Computed properties of Ag3CuAu2Sn2 (Amm2)

This crystal was modelled from Ag3CuNi2Sn2 (Amm2; itself made from Ni3Sn by substitution) by replacing Ni by Au.

Structure relaxed by PBEsol in a DFT program. Relaxed separately: the machine-learned potential PET-OMat-S.

Computing times, on virtual CPUs of a shared Intel Xeon (Granite Rapids) server
Method | k-points | One run
PBEsol | 8×7×7 | 1.9 min on 2 CPUs
r2SCAN | 8×7×7 | 3.4 min on 1 CPU
PET-OMat-S | n/a | under 1 s on 1 CPU
One run is the wall time to compute the 8-atom cell from scratch, at fixed geometry with those k-points, plus any analysis of its bands, orbitals and charges, which differs between methods.

The density of states is a broadened average over interpolated bands, and can be 20% or more from the value at the Fermi level itself.

The crystal is orthorhombic, Amm2 (No. 38), with a = 4.720 Å, b = 5.840 Å, c = 10.239 Å. Its sites are Au 4e (1/2, 0.252, 0.4210); Cu 2b (1/2, 0, 0.1535); Ag 2a (0, 0, 0.8367), 4d (0, 0.242, 0.0851); Sn 2b (1/2, 0, 0.6688), 2a (0, 0, 0.3287).

Method | Formation energy (eV/atom) | Volume per atom (Å³) | Bulk modulus (GPa) | Density of states at E_F (states/eV per atom)
PBEsol | −0.037 | 17.64 | n/a | 0.27
PET-OMat-S | −0.020 | 18.74 | 83 | n/a

It has no band gap in PBEsol.

At 0 K, PET-OMat-S finds a vibration that is very soft or unstable.